Computed properties of LuGdIn2 (Fm-3m)

This crystal was modelled from LuTmIn2 (Fm-3m) by replacing Tm by Gd.

Method
Structure relaxed by PBE in our DFT code. Also run on that structure: PBE+U (VASP; U = 6 eV on Sm f, U = 6 eV on Gd f, U = 6 eV on Tm f). Relaxed separately: the machine-learned potential MACE-MPA-0.

Computing times, on virtual CPUs of a shared Intel Xeon (Granite Rapids) server
Method | k-points | One run
PBE (our DFT code) | 8×8×8 | 67 s on 1 CPU
PBE+U (VASP) | 8×8×8 | not given
r2SCAN (our DFT code) | 8×8×8 | 77 s on 1 CPU
MACE-MPA-0 | n/a | under 1 s on 1 CPU
One run is the wall time to compute the 4-atom cell from scratch, at fixed geometry with those k-points, plus any analysis of its bands, orbitals and charges, which differs between methods.

A machine-learned potential finds that this structure, once disturbed, distorts and gains at least 10 meV per atom. The density of states is a broadened average over interpolated bands, and can be 20% or more from the value at the Fermi level itself. The orbitals' densities at the program's own Fermi level add up to more than the PBE density of states. Two such values in three are over 10% too low, and some by half. PBE: Without U the 4f levels lie too near the Fermi level. PBE+U: The 4f electrons are frozen in the core as in Lu3+, so there are no 4f levels or moments; an open 4f shell can settle in one of several states. Bulk LuGdIn2 was computed with parallel spins. At its relaxed geometry under PBE, the lower of two antiparallel starts ends within 15 meV per magnetic atom, so the true order is left open.

Structure
The crystal is cubic (Fm-3m). Its primitive cell in extended XYZ format, in Å:
4
Lattice="0 3.7546 3.7546 3.7546 0 3.7546 3.7546 3.7546 0" pbc="T T T"
In 5.632 5.632 5.632
In 1.877 1.877 1.877
Gd 3.755 3.755 3.755
Lu 0 0 0

Properties
Property | PBE | PBE+U | MACE-MPA-0
Formation energy (eV/atom) | −0.436 | n/a | −0.449
Spin moment per atom (μB) | 1.80 | 1.83 | n/a
Volume per atom (Å³) | 26.46 | n/a | 26.52
Bulk modulus (GPa) | 54 | n/a | 57
Density of states at E_F (states/eV per atom) | 0.70 | 0.58 | n/a
Shear modulus (GPa) | 21 | n/a | 11

It has no band gap in PBE.

Stability
At 0 K, PBE finds no imaginary vibration at the zone centre.